Relaxed structures: Sc6ZnGeN8

In Sc6ZnGeN8, one N atom in 16 (next to 1 Ge and 3 Sc) was replaced by C, P or As. All runs used one cell of 32 atoms, in which the atoms and the lattice relaxed.

Sc6ZnGeN8 (P-42m), relaxed in HSE06:
{"group": "P-42m", "cell": {"a": 4.804, "c": 9.488}, "sites": [["Ge", "1a", 0, 0, 0], ["N", "4n", 0.2321, 0.2321, 0.1116], ["N", "4n", 0.2544, 0.2544, 0.6313], ["Sc", "1b", 0.5, 0.5, 0.5], ["Sc", "1d", 0.5, 0.5, 0], ["Sc", "4m", 0, 0.5, 0.2502], ["Zn", "1c", 0, 0, 0.5]]}

C substituting for N (next to 1 Ge and 3 Sc) in Sc6ZnGeN8 (P-42m), 1 in 16, spin-polarized, relaxed in HSE06:
32
Lattice="-4.8353 4.8353 -0.0133 -4.8019 -4.8019 0 4.8318 -0.0299 9.5313" pbc="T T T"
Sc -2.426 2.426 0.017
Ge -4.83 4.83 -0.008
C -3.684 -1.118 0.965
N -5.947 1.145 1.059
N -1.116 1.116 1.074
N -3.718 3.718 1.068
Sc -4.801 -2.422 2.444
Sc -7.222 0.024 2.379
Sc -2.38 -0.001 2.444
Sc -4.826 2.42 2.379
N -3.573 -3.609 3.544
N -6.047 -1.215 3.511
N -1.193 -1.229 3.544
N -3.587 1.245 3.511
Sc -2.375 -2.427 4.773
Zn -4.817 0.015 4.752
Zn 0.011 -0.011 4.797
Sc -2.43 2.43 4.777
N -1.202 -3.6 6.034
N -3.582 -1.22 5.951
N -1.241 1.241 6.011
N 1.23 -1.23 6.053
Sc -2.421 -0.013 7.103
Sc 0.013 2.421 7.103
Sc 0.01 -2.417 7.176
Sc 2.417 -0.01 7.176
N -1.158 -1.113 8.44
N -3.702 1.089 8.432
N 1.113 1.158 8.44
N -1.089 3.702 8.432
Sc -2.327 2.327 9.416
Ge -0.022 0.022 9.476

C substituting for N (next to 1 Ge and 3 Sc) in Sc6ZnGeN8 (P-42m), 1 in 16, spin-polarized, relaxed in PBEsol:
32
Lattice="-4.812 4.812 -0.014 -4.7788 -4.7788 0 4.8093 -0.0305 9.4862" pbc="T T T"
Sc -2.413 2.413 0.018
Ge -4.807 4.807 -0.007
C -3.658 -1.121 0.967
N -5.923 1.144 1.071
N -1.116 1.116 1.079
N -3.694 3.694 1.073
Sc -4.774 -2.404 2.428
Sc -7.187 0.024 2.374
Sc -2.375 -0.005 2.428
Sc -4.803 2.409 2.374
N -3.569 -3.6 3.542
N -6.007 -1.2 3.509
N -1.179 -1.21 3.542
N -3.579 1.228 3.509
Zn -4.794 0.016 4.727
Sc -2.365 -2.414 4.75
Zn 0.01 -0.01 4.775
Sc -2.417 2.417 4.753
N -3.574 -1.205 5.907
N -1.185 -3.594 5.99
N 1.215 -1.215 6.009
N -1.224 1.224 5.965
Sc 0.01 -2.406 7.137
Sc -2.408 -0.014 7.064
Sc 2.406 -0.01 7.137
Sc 0.014 2.408 7.064
N -1.158 -1.115 8.391
N -3.678 1.087 8.38
N 1.115 1.158 8.391
N -1.087 3.678 8.38
Ge -0.017 0.017 9.439
Sc -2.315 2.315 9.373

C substituting for N (next to 1 Ge and 3 Sc) in Sc6ZnGeN8 (P-42m), 1 in 16, spin-polarized, relaxed in r2SCAN:
32
Lattice="-4.8356 4.8356 -0.0134 -4.8031 -4.8031 0 4.8326 -0.0295 9.5413" pbc="T T T"
Sc -2.426 2.426 0.017
Ge -4.831 4.831 -0.008
C -3.682 -1.121 0.969
N -5.947 1.144 1.066
N -1.116 1.116 1.077
N -3.718 3.718 1.072
Sc -4.801 -2.421 2.445
Sc -7.223 0.023 2.385
Sc -2.382 -0.002 2.445
Sc -4.826 2.42 2.385
N -6.039 -1.208 3.526
N -3.595 1.236 3.526
N -3.584 -3.616 3.559
N -1.187 -1.219 3.559
Sc -2.377 -2.426 4.778
Zn -4.818 0.015 4.756
Zn 0.011 -0.011 4.802
Sc -2.43 2.43 4.781
N -3.59 -1.213 5.948
N -1.194 -3.609 6.028
N 1.223 -1.223 6.048
N -1.232 1.232 6.005
Sc -2.421 -0.013 7.108
Sc 0.013 2.421 7.108
Sc 0.009 -2.417 7.18
Sc 2.417 -0.009 7.18
N -1.158 -1.114 8.447
N -3.702 1.089 8.438
N 1.114 1.158 8.447
N -1.089 3.702 8.438
Sc -2.327 2.327 9.426
Ge -0.019 0.019 9.49

P substituting for N (next to 1 Ge and 3 Sc) in Sc6ZnGeN8 (P-42m), 1 in 16, relaxed in HSE06:
32
Lattice="-4.9099 4.9099 -0.0101 -4.9016 -4.9016 0 4.9157 -0.014 9.4263" pbc="T T T"
Sc -2.467 2.467 0.019
N -6.065 1.163 1.018
N -3.769 3.769 1.046
P -3.707 -1.195 1.053
N -1.12 1.12 1.076
Sc -7.358 0.002 2.336
Sc -4.903 2.456 2.336
Sc -5 -2.624 2.59
Sc -2.277 0.098 2.59
N -6.219 -1.244 3.507
N -3.658 1.317 3.507
N -3.621 -3.76 3.569
N -1.141 -1.281 3.569
Sc -2.395 -2.507 4.706
Zn -4.926 0.024 4.674
Zn 0.05 -0.05 4.811
Sc -2.535 2.535 4.773
N -3.649 -1.253 5.778
N -1.303 1.303 5.942
N -1.241 -3.661 5.998
N 1.23 -1.23 6.084
Sc -2.507 -0.035 6.937
Sc 0.035 2.507 6.937
Sc -0.021 -2.463 7.129
Sc 2.463 0.021 7.129
N -1.245 -1.105 8.299
N -3.776 1.053 8.29
N 1.105 1.245 8.299
N -1.053 3.776 8.29
Sc -2.256 2.256 9.129
Ge -0.115 0.115 9.25
Ge -4.885 -0.016 9.405

P substituting for N (next to 1 Ge and 3 Sc) in Sc6ZnGeN8 (P-42m), 1 in 16, relaxed in PBEsol:
32
Lattice="-4.9003 4.9003 -0.0074 -4.8922 -4.8922 0 4.9037 -0.0115 9.3179" pbc="T T T"
Sc -2.461 2.461 0.025
N -6.057 1.165 1.022
N -3.755 3.755 1.044
P -3.689 -1.203 1.051
N -1.122 1.122 1.078
Sc -7.345 0.005 2.313
Sc -4.897 2.453 2.313
Sc -4.994 -2.621 2.583
Sc -2.271 0.102 2.583
N -3.619 -3.767 3.547
N -1.126 -1.274 3.547
N -6.203 -1.225 3.483
N -3.667 1.311 3.483
Sc -2.386 -2.506 4.65
Zn -4.927 0.035 4.62
Sc -2.539 2.539 4.721
Zn 0.045 -0.045 4.761
N -3.651 -1.241 5.682
N -1.292 1.292 5.844
N -1.227 -3.666 5.92
N 1.214 -1.214 6.013
Sc -2.504 -0.034 6.842
Sc 0.034 2.504 6.842
Sc -0.024 -2.457 7.048
Sc 2.457 0.024 7.048
N -1.257 -1.108 8.197
N -3.764 1.054 8.184
N 1.108 1.257 8.197
N -1.054 3.764 8.184
Sc -2.249 2.249 9.015
Ge -0.118 0.118 9.141
Ge -4.878 -0.014 9.299

P substituting for N (next to 1 Ge and 3 Sc) in Sc6ZnGeN8 (P-42m), 1 in 16, relaxed in r2SCAN:
32
Lattice="-4.9114 4.9114 -0.01 -4.9029 -4.9029 0 4.917 -0.0141 9.4339" pbc="T T T"
Sc -2.468 2.468 0.018
N -6.064 1.162 1.024
N -3.769 3.769 1.049
P -3.706 -1.197 1.059
N -1.12 1.12 1.079
Sc -7.36 0.002 2.342
Sc -4.905 2.457 2.342
Sc -5.002 -2.626 2.598
Sc -2.277 0.099 2.598
N -6.213 -1.234 3.521
N -3.669 1.31 3.521
N -3.627 -3.77 3.583
N -1.133 -1.276 3.583
Sc -2.394 -2.508 4.709
Zn -4.931 0.028 4.678
Zn 0.047 -0.047 4.815
Sc -2.538 2.538 4.776
N -3.657 -1.246 5.771
N -1.295 1.295 5.927
N -1.233 -3.67 5.992
N 1.222 -1.222 6.08
Sc -2.507 -0.033 6.938
Sc 0.033 2.507 6.938
Sc -0.021 -2.464 7.131
Sc 2.464 0.021 7.131
N -1.246 -1.105 8.303
N -3.777 1.054 8.294
N 1.105 1.246 8.303
N -1.054 3.777 8.294
Sc -2.256 2.256 9.14
Ge -0.114 0.114 9.259
Ge -4.887 -0.016 9.411

As substituting for N (next to 1 Ge and 3 Sc) in Sc6ZnGeN8 (P-42m), 1 in 16, relaxed in HSE06:
32
Lattice="-4.9366 4.9366 -0.0038 -4.9333 -4.9333 0 4.9386 -0.0053 9.3519" pbc="T T T"
Sc -2.485 2.485 0.028
N -6.103 1.17 1.004
N -3.79 3.79 1.043
As -3.697 -1.236 1.057
N -1.124 1.124 1.078
Sc -7.409 0.005 2.317
Sc -4.938 2.476 2.317
Sc -5.053 -2.663 2.619
Sc -2.27 0.12 2.619
N -6.275 -1.247 3.489
N -3.687 1.342 3.489
N -3.646 -3.797 3.56
N -1.137 -1.288 3.56
Zn -4.968 0.035 4.633
Sc -2.408 -2.525 4.666
Zn 0.062 -0.062 4.788
Sc -2.569 2.569 4.752
N -3.676 -1.257 5.7
N -1.327 1.327 5.905
N -1.258 -3.675 5.962
N 1.231 -1.231 6.065
Sc -2.537 -0.04 6.862
Sc 0.04 2.537 6.862
Sc -0.032 -2.475 7.087
Sc 2.475 0.032 7.087
N -1.274 -1.102 8.228
N -3.805 1.046 8.216
N 1.102 1.274 8.228
N -1.046 3.805 8.216
Sc -2.24 2.24 8.994
Ge -0.135 0.135 9.157
Ge -4.919 -0.014 9.333

As substituting for N (next to 1 Ge and 3 Sc) in Sc6ZnGeN8 (P-42m), 1 in 16, relaxed in PBEsol:
32
Lattice="-4.9354 4.9354 0.0011 -4.9325 -4.9325 0 4.9331 -0.0006 9.1998" pbc="T T T"
Sc -2.483 2.483 0.036
N -6.108 1.175 1.004
N -3.783 3.783 1.038
As -3.683 -1.25 1.054
N -1.128 1.128 1.076
Sc -7.411 0.01 2.283
Sc -4.943 2.479 2.283
Sc -5.059 -2.664 2.609
Sc -2.269 0.127 2.609
N -6.273 -1.227 3.45
N -3.706 1.341 3.45
N -3.65 -3.811 3.524
N -1.122 -1.283 3.524
Sc -2.403 -2.529 4.588
Zn -4.983 0.051 4.558
Zn 0.058 -0.058 4.72
Sc -2.581 2.581 4.678
N -3.686 -1.246 5.569
N -1.319 1.319 5.773
N -1.248 -3.685 5.859
N 1.218 -1.218 5.973
Sc -2.54 -0.04 6.73
Sc 0.04 2.54 6.73
Sc -0.038 -2.472 6.978
Sc 2.472 0.038 6.978
N -1.291 -1.105 8.09
N -3.799 1.047 8.07
N 1.105 1.291 8.09
N -1.047 3.799 8.07
Sc -2.238 2.238 8.832
Ge -0.14 0.14 9.006
Ge -4.922 -0.011 9.186

As substituting for N (next to 1 Ge and 3 Sc) in Sc6ZnGeN8 (P-42m), 1 in 16, relaxed in r2SCAN:
32
Lattice="-4.938 4.938 -0.0034 -4.9346 -4.9346 0 4.9397 -0.0051 9.3586" pbc="T T T"
Sc -2.485 2.485 0.027
N -6.103 1.168 1.011
N -3.791 3.791 1.046
As -3.696 -1.238 1.066
N -1.125 1.125 1.08
Sc -7.411 0.005 2.323
Sc -4.94 2.476 2.323
Sc -5.056 -2.664 2.627
Sc -2.27 0.121 2.627
N -6.27 -1.236 3.503
N -3.699 1.335 3.503
N -3.652 -3.807 3.574
N -1.128 -1.283 3.574
Zn -4.974 0.039 4.639
Sc -2.408 -2.527 4.669
Zn 0.057 -0.057 4.793
Sc -2.572 2.572 4.753
N -3.684 -1.251 5.693
N -1.317 1.317 5.884
N -1.25 -3.685 5.955
N 1.223 -1.223 6.06
Sc -2.536 -0.038 6.861
Sc 0.038 2.536 6.861
Sc -0.032 -2.475 7.088
Sc 2.475 0.032 7.088
N -1.275 -1.103 8.232
N -3.806 1.047 8.218
N 1.103 1.275 8.232
N -1.047 3.806 8.218
Sc -2.24 2.24 9.007
Ge -0.134 0.134 9.165
Ge -4.921 -0.013 9.338
